Computed properties of Ti4Hf3C3N4 (I4mm)

The starting structure is that of TiN (Fm-3m), with 3/7 of the Ti replaced by Hf and 3/7 of the N replaced by C in one ordered arrangement.

Our DFT code relaxed the cell in r2SCAN, with our DFT code's soft PAW datasets, plane waves to 500 eV, Gaussian smearing of 0.1 eV. That geometry also served for M11-L (VASP). A copy was also relaxed with the machine-learned potential PET-MAD-S 1.6 and the hybrid HSE06 (our DFT code).

Computing times, on virtual CPUs of a shared AMD EPYC server
Method | k-points | One run
r2SCAN (our DFT code) | 10×10×10 | 2.4 min on 2 CPUs
r2SCAN (VASP) | 10×10×10 | not given
M11-L (VASP) | 10×10×10 | not given
r2SCAN+SOC (our DFT code) | 10×10×10 | 4.4 min on 4 CPUs
HSE06 (our DFT code) | 10×10×10 | 2.2 min on 16 CPUs
HISS (our DFT code) | 10×10×10 | 1.8 min on 16 CPUs
PET-MAD-S 1.6 | n/a | under 1 s on 1 CPU
PBEsol+DMFT (w2dynamics) | 12×12×12 | not given
One run is the wall time to compute the 14-atom cell from scratch, at fixed geometry with those k-points, plus any analysis of its bands, orbitals and charges, which differs between methods. DMFT's k-points and times are for primitive cells, which can have fewer atoms, and one run covers its bands and all the iterations of its loop.

The formation energy's elemental references include diamond-cubic C. HSE06 tends to make a metal's bands too wide and its moments too large, so a GGA is often nearer to measurement. M11-L is a meta-GGA of the Minnesota family, with one local exchange at short range and another at long range. The density of states is a broadened average over interpolated bands, and can be 20% or more from the value at the Fermi level itself. The k-mesh alone can make changes of about 3% in the density of states, so its trend here is hardly resolved.

Tetragonal, I4mm (No. 107), with a = 3.140 Å, c = 30.783 Å
C 2a (0, 0, 0.0740), 2a (0, 0, 0.3565), 2a (0, 0, 0.4955)
N 2a (0, 0, 0.6452), 2a (0, 0, 0.2160), 2a (0, 0, 0.7878), 2a (0, 0, 0.9247)
Ti 2a (0, 0, 0.1427), 2a (0, 0, 0.2901), 2a (0, 0, 0.8565), 2a (0, 0, 0.4246)
Hf 2a (0, 0, 0.9967), 2a (0, 0, 0.5730), 2a (0, 0, 0.7166)

Property | Method and value
Formation energy (eV/atom) | r2SCAN gives −1.549, PET-MAD-S 1.6 gives −1.584, HSE06 gives −1.452
Bulk modulus (GPa) | PET-MAD-S 1.6 gives 238
Density of states within 0.4 eV of E_F (states/eV per atom) | r2SCAN gives 0.31, M11-L gives 0.36, HSE06 gives 0.24

At 0 K, PET-MAD-S 1.6 finds no imaginary vibration in a supercell of 56 atoms.